Relaxed structures: Nb4N3

The amount of O in Nb4N3 was varied, by putting it in place of one N atom (site 1 of 2) in cells of 35 and 14 atoms. In each cell the atoms and the lattice relaxed.

O substituting for N (site 1 of 2) in Nb4N3 (I4/mmm), 6.67% O, relaxed in PBEsol (VASP):
{"group": "I-4", "cell": {"a": 9.756, "c": 8.577}, "sites": [["N", "2a", 0, 0, 0], ["N", "2d", 0, 0.5, 0.75], ["N", "8g", 0.0975, 0.7991, 0.2505], ["N", "8g", 0.0977, 0.7991, 0.7503], ["N", "8g", 0.0993, 0.3002, 0.4986], ["Nb", "4e", 0, 0, 0.253], ["Nb", "4f", 0, 0.5, 0.5066], ["Nb", "8g", 0.0984, 0.7988, 0.0012], ["Nb", "8g", 0.1006, 0.7985, 0.4998], ["Nb", "8g", 0.1023, 0.297, 0.7517], ["Nb", "8g", 0.1048, 0.2936, 0.2447], ["O", "2c", 0, 0.5, 0.25]]}

O substituting for N (site 1 of 2) in Nb4N3 (I4/mmm), 16.7% O, relaxed in PBEsol (VASP):
14
Lattice="-2.1813 2.1813 4.2863 2.1813 -2.1813 4.2863 4.3702 4.3702 0" pbc="T T T"
N 0.003 0.003 0
O 2.183 0.002 2.143
N 0.002 2.183 2.143
Nb 2.196 2.245 2.1
N 4.368 2.187 2.143
N 2.187 4.368 2.143
Nb 4.31 4.36 2.186
Nb 0.002 2.183 4.234
Nb 2.183 0.002 4.339
N 2.183 2.183 4.286
Nb 4.368 2.187 4.267
Nb 2.187 4.368 4.306
Nb 4.36 4.31 6.386
Nb 2.245 2.196 6.473
